Relaxed structures: Ba2SrCaS4

The amount of Se in Ba2SrCaS4 was varied, by putting it in place of one S atom (next to 3 Ba, 2 Ca and 1 Sr) in cells of 32, 16 and 8 atoms. In each cell the atoms and the lattice relaxed.

Ba2SrCaS4 (P2/m), relaxed in HSEsol (VASP):
{"group": "P2/m", "cell": {"a": 7.437, "b": 4.295, "c": 7.467, "beta": 109.39}, "sites": [["Ba", "1a", 0, 0, 0], ["Ba", "1e", 0.5, 0.5, 0], ["Ca", "1g", 0.5, 0, 0.5], ["S", "2m", 0.2497, 0, 0.732], ["S", "2n", 0.2624, 0.5, 0.2713], ["Sr", "1f", 0, 0.5, 0.5]]}

Se substituting for S (next to 3 Ba, 2 Ca and 1 Sr) in Ba2SrCaS4 (P2/m), 6.25% Se, relaxed in HSE06 (our DFT code):
32
Lattice="5.0201 0 7.1277 -7.5322 8.6939 0.0023 -7.5322 -8.6939 0.0023" pbc="T T T"
Ba -11.305 -2.164 0.009
Ba -3.773 -2.183 0.007
Ba -7.526 0.003 0.011
Ba -7.526 4.344 0.011
Se -6.233 -6.52 1.945
S -2.544 -4.342 1.914
S -6.237 -2.166 1.936
S -10.076 -0.005 1.916
S -2.561 -0.004 1.908
S -6.237 2.173 1.935
S -2.561 4.351 1.908
S -6.237 6.513 1.936
Ca -5.001 -4.299 3.59
Sr -8.782 -2.182 3.564
Sr -1.25 -2.165 3.561
Ca -5.028 0.001 3.557
Sr -8.792 2.173 3.57
Sr -1.301 2.173 3.588
Ca -5.028 4.346 3.557
Ca -5.001 8.646 3.59
S -3.801 -6.52 5.203
S -7.495 -4.34 5.232
S -3.81 -2.152 5.193
S -7.492 -0.002 5.216
S 0.038 -0.007 5.23
S -3.806 2.173 5.194
S -7.492 4.349 5.216
S -3.81 6.498 5.193
Ba -2.53 -4.318 7.101
Ba -6.243 2.173 7.101
Ba 1.259 2.173 7.123
Ba -2.53 8.665 7.101

Se substituting for S (next to 3 Ba, 2 Ca and 1 Sr) in Ba2SrCaS4 (P2/m), 6.25% Se, relaxed in PBEsol (our DFT code):
32
Lattice="4.9608 0 7.0464 -7.4432 8.5922 0.0023 -7.4432 -8.5922 0.0023" pbc="T T T"
Ba -3.728 -2.157 0.006
Ba -11.171 -2.139 0.008
Ba -7.437 0.003 0.011
Ba -7.437 4.293 0.011
Se -6.158 -6.444 1.926
S -2.517 -4.292 1.895
S -6.162 -2.14 1.918
S -9.96 -0.005 1.897
S -2.532 -0.003 1.889
S -6.161 2.148 1.917
S -2.532 4.299 1.889
S -6.162 6.437 1.918
Ca -4.942 -4.249 3.55
Sr -8.679 -2.156 3.523
Sr -1.235 -2.14 3.521
Ca -4.968 0.002 3.517
Sr -8.688 2.148 3.53
Sr -1.285 2.148 3.547
Ca -4.968 4.294 3.517
Ca -4.942 8.545 3.55
S -3.759 -6.444 5.139
S -3.767 -2.123 5.13
S -3.763 2.148 5.131
S -3.767 6.419 5.13
S -7.403 -4.29 5.169
S -7.402 -0.002 5.155
S 0.04 -0.006 5.167
S -7.402 4.298 5.155
Ba -2.501 -4.266 7.02
Ba -6.169 2.148 7.02
Ba 1.244 2.148 7.042
Ba -2.501 8.562 7.02

Se substituting for S (next to 3 Ba, 2 Ca and 1 Sr) in Ba2SrCaS4 (P2/m), 6.25% Se, relaxed in r2SCAN (our DFT code):
32
Lattice="5.0264 0 7.145 -7.5414 8.7047 0.0022 -7.5414 -8.7047 0.0022" pbc="T T T"
Ba -11.318 -2.167 0.008
Ba -3.777 -2.185 0.006
Ba -7.536 0.003 0.011
Ba -7.536 4.349 0.011
S -2.549 -4.347 1.924
S -6.243 -2.168 1.948
S -10.091 -0.005 1.926
S -2.565 -0.004 1.919
S -6.242 2.176 1.947
S -2.565 4.356 1.919
S -6.243 6.521 1.948
Se -6.239 -6.529 1.954
Ca -5.007 -4.306 3.598
Sr -8.793 -2.184 3.572
Sr -1.251 -2.168 3.57
Ca -5.033 0.002 3.566
Sr -8.802 2.176 3.579
Sr -1.301 2.176 3.596
Ca -5.033 4.351 3.566
Ca -5.007 8.658 3.598
S -3.807 -6.529 5.208
S -7.501 -4.346 5.239
S -3.817 -2.154 5.198
S -7.499 -0.002 5.223
S 0.04 -0.006 5.237
S -3.812 2.176 5.2
S -7.499 4.354 5.223
S -3.817 6.506 5.198
Ba -2.533 -4.323 7.119
Ba -6.251 2.176 7.118
Ba 1.26 2.176 7.141
Ba -2.533 8.676 7.119

Se substituting for S (next to 3 Ba, 2 Ca and 1 Sr) in Ba2SrCaS4 (P2/m), 6.25% Se, relaxed in HSEsol (VASP):
32
Lattice="4.9689 0 7.0617 -7.4545 8.6012 0.0017 -7.4545 -8.6012 0.0017" pbc="T T T"
Ba -3.733 -2.159 0.006
Ba -11.188 -2.141 0.008
Ba -7.449 0.003 0.01
Ba -7.449 4.297 0.01
Se -6.168 -6.451 1.925
S -2.519 -4.296 1.896
S -6.173 -2.143 1.918
S -9.973 -0.005 1.897
S -2.534 -0.003 1.89
S -6.172 2.15 1.917
S -2.534 4.304 1.89
S -6.173 6.443 1.918
Sr -8.691 -2.158 3.53
Sr -1.237 -2.142 3.528
Ca -4.975 0.002 3.524
Sr -8.701 2.15 3.536
Ca -4.975 4.299 3.524
Ca -4.949 -4.255 3.556
Sr -1.285 2.15 3.554
Ca -4.949 8.556 3.556
S -3.771 -2.126 5.144
S -3.767 2.15 5.145
S -3.771 6.427 5.144
S -3.763 -6.451 5.153
S -7.416 -4.295 5.183
S -7.414 -0.002 5.168
S 0.039 -0.006 5.181
S -7.414 4.302 5.168
Ba -2.504 -4.271 7.035
Ba -6.178 2.15 7.035
Ba -2.504 8.572 7.035
Ba 1.246 2.15 7.058

Se substituting for S (next to 3 Ba, 2 Ca and 1 Sr) in Ba2SrCaS4 (P2/m), 12.5% Se, relaxed in HSE06 (our DFT code):
16
Lattice="-7.5523 4.3564 0.0048 7.5523 4.3564 -0.0048 2.5211 -4.3564 -7.147" pbc="T T T"
S -0.038 0 -5.231
Se -3.729 2.178 -5.196
S 3.819 2.178 -5.21
S -0.038 4.357 -5.231
Ca 5.053 0.034 -3.561
Sr 1.26 2.178 -3.572
Sr 8.778 2.178 -3.561
Ca 5.053 4.322 -3.561
S 6.25 2.178 -1.954
S 2.557 0.001 -1.91
S -1.293 2.178 -1.928
S 2.557 4.355 -1.91
Ba -3.776 2.178 0.001
Ba 3.803 2.178 -0.027
Ba 7.54 4.338 -0.025
Ba -0.012 4.375 -0.02

Se substituting for S (next to 3 Ba, 2 Ca and 1 Sr) in Ba2SrCaS4 (P2/m), 12.5% Se, relaxed in PBEsol (our DFT code):
16
Lattice="-7.4625 4.3052 0.0047 7.4625 4.3052 -0.0047 2.4911 -4.3052 -7.0646" pbc="T T T"
S -0.039 0 -5.168
S -0.039 4.305 -5.168
Se -3.682 2.153 -5.133
S 3.775 2.153 -5.146
Ca 4.993 0.034 -3.519
Sr 1.245 2.153 -3.531
Sr 8.673 2.153 -3.52
Ca 4.993 4.271 -3.519
S 2.528 0.001 -1.891
S -1.28 2.153 -1.91
S 6.175 2.153 -1.936
S 2.528 4.304 -1.891
Ba -3.731 2.153 0.001
Ba 3.76 2.153 -0.027
Ba -0.013 4.325 -0.02
Ba 7.45 4.286 -0.025

Se substituting for S (next to 3 Ba, 2 Ca and 1 Sr) in Ba2SrCaS4 (P2/m), 12.5% Se, relaxed in r2SCAN (our DFT code):
16
Lattice="-7.5604 4.3612 0.0045 7.5604 4.3612 -0.0045 2.5235 -4.3612 -7.1629" pbc="T T T"
S -0.04 0 -5.237
Se -3.731 2.181 -5.203
S 3.824 2.181 -5.214
S -0.04 4.361 -5.237
Ca 5.058 0.033 -3.569
Sr 1.261 2.181 -3.579
Sr 8.788 2.181 -3.569
Ca 5.058 4.328 -3.569
S 6.255 2.181 -1.966
S 2.561 0.001 -1.92
S -1.297 2.181 -1.94
S 2.561 4.36 -1.92
Ba -3.78 2.181 0.002
Ba 3.808 2.181 -0.026
Ba 7.548 4.342 -0.024
Ba -0.013 4.38 -0.02

Se substituting for S (next to 3 Ba, 2 Ca and 1 Sr) in Ba2SrCaS4 (P2/m), 12.5% Se, relaxed in HSEsol (VASP):
16
Lattice="-7.4768 4.3127 0.0046 7.4768 4.3127 -0.0046 2.4958 -4.3127 -7.0768" pbc="T T T"
S -0.038 0 -5.18
S 3.78 2.156 -5.158
S -0.038 4.313 -5.18
Se -3.691 2.156 -5.145
Ca 5.002 0.032 -3.526
Sr 1.247 2.156 -3.537
Sr 8.691 2.156 -3.526
Ca 5.002 4.28 -3.526
S 2.532 0.001 -1.891
S -1.281 2.156 -1.911
S 6.188 2.156 -1.935
S 2.532 4.312 -1.891
Ba -3.738 2.156 0.002
Ba 3.766 2.156 -0.026
Ba -0.012 4.332 -0.02
Ba 7.464 4.294 -0.024

Se substituting for S (next to 3 Ba, 2 Ca and 1 Sr) in Ba2SrCaS4 (P2/m), 25% Se, relaxed in HSE06 (our DFT code):
8
Lattice="0 -4.3735 0 -7.5931 0 0.009 2.5386 0 -7.1815" pbc="T T T"
S -0.033 0 -5.256
Se -3.748 -2.187 -5.22
Sr 1.234 -2.187 -3.573
Ca -2.49 0 -3.554
S -1.304 -2.187 -1.95
S -5.027 0 -1.904
Ba -3.77 -2.187 -0.021
Ba -0.024 0 -0.04

Se substituting for S (next to 3 Ba, 2 Ca and 1 Sr) in Ba2SrCaS4 (P2/m), 25% Se, relaxed in PBEsol (our DFT code):
8
Lattice="0 -4.3218 0 -7.5019 0 0.0085 2.5078 0 -7.0974" pbc="T T T"
Se -3.701 -2.161 -5.156
S -0.035 0 -5.191
Sr 1.219 -2.161 -3.53
Ca -2.461 0 -3.511
S -1.291 -2.161 -1.931
S -4.964 0 -1.885
Ba -3.724 -2.161 -0.021
Ba -0.025 0 -0.04

Se substituting for S (next to 3 Ba, 2 Ca and 1 Sr) in Ba2SrCaS4 (P2/m), 25% Se, relaxed in r2SCAN (our DFT code):
8
Lattice="0 -4.3782 0 -7.6003 0 0.0086 2.5407 0 -7.1963" pbc="T T T"
S -0.036 0 -5.26
Se -3.75 -2.189 -5.225
Sr 1.236 -2.189 -3.58
Ca -2.494 0 -3.563
S -1.307 -2.189 -1.961
S -5.029 0 -1.914
Ba -3.774 -2.189 -0.02
Ba -0.025 0 -0.04

Se substituting for S (next to 3 Ba, 2 Ca and 1 Sr) in Ba2SrCaS4 (P2/m), 25% Se, relaxed in HSEsol (VASP):
8
Lattice="0 -4.3297 0 -7.5147 0 0.009 2.5126 0 -7.1096" pbc="T T T"
Se -3.709 -2.165 -5.168
S -0.033 0 -5.204
Sr 1.222 -2.165 -3.537
Ca -2.466 0 -3.518
S -1.291 -2.165 -1.931
S -4.973 0 -1.885
Ba -3.731 -2.165 -0.02
Ba -0.025 0 -0.04
